Relaxed structures: GaAl3O6

In GaAl3O6, every Ga atom was replaced by Sc or In. Each began in the structure of GaAl3O6, and the atoms and the lattice relaxed within its symmetry.

GaAl3O6 (R3), relaxed in vdW-DF (SIESTA):
{"group": "R3", "cell": {"a": 4.929, "c": 13.326}, "sites": [["Al", "3a", 0, 0, 0.3492], ["Al", "3a", 0, 0, 0.6468], ["Al", "3a", 0, 0, 0.8548], ["Ga", "3a", 0, 0, 0.1389], ["O", "9b", 0.024, 0.6717, 0.92], ["O", "9b", 0.044, 0.3591, 0.4167]]}

ScAl3O6 (R3), relaxed in vdW-DF (SIESTA):
{"group": "R3", "cell": {"a": 5.006, "c": 13.444}, "sites": [["Al", "3a", 0, 0, 0.3492], ["Al", "3a", 0, 0, 0.6482], ["Al", "3a", 0, 0, 0.8556], ["O", "9b", 0.0231, 0.6752, 0.921], ["O", "9b", 0.0599, 0.3571, 0.4161], ["Sc", "3a", 0, 0, 0.1356]]}

InAl3O6 (R3), relaxed in vdW-DF (SIESTA):
{"group": "R3", "cell": {"a": 5.067, "c": 13.541}, "sites": [["Al", "3a", 0, 0, 0.3472], ["Al", "3a", 0, 0, 0.6485], ["Al", "3a", 0, 0, 0.8568], ["In", "3a", 0, 0, 0.1297], ["O", "9b", 0.0208, 0.6789, 0.9233], ["O", "9b", 0.0742, 0.3569, 0.416]]}

InAl3O6 (R3), held on the lattice of GaAl3O6, relaxed in PBEsol (VASP):
{"group": "R3", "cell": {"a": 4.832, "c": 13.121}, "sites": [["Al", "3a", 0, 0, 0.3454], ["Al", "3a", 0, 0, 0.6489], ["Al", "3a", 0, 0, 0.8542], ["In", "3a", 0, 0, 0.1312], ["O", "9b", 0.0208, 0.6785, 0.9232], ["O", "9b", 0.075, 0.355, 0.4169]]}

InAl3O6 (R3), held on the lattice of GaAl3O6, relaxed in vdW-DF (SIESTA):
{"group": "R3", "cell": {"a": 4.93, "c": 13.326}, "sites": [["Al", "3a", 0, 0, 0.1443], ["Al", "3a", 0, 0, 0.3517], ["Al", "3a", 0, 0, 0.6543], ["In", "3a", 0, 0, 0.8714], ["O", "9b", 0.0079, 0.654, 0.4097], ["O", "9b", 0.0213, 0.4104, 0.9164]]}
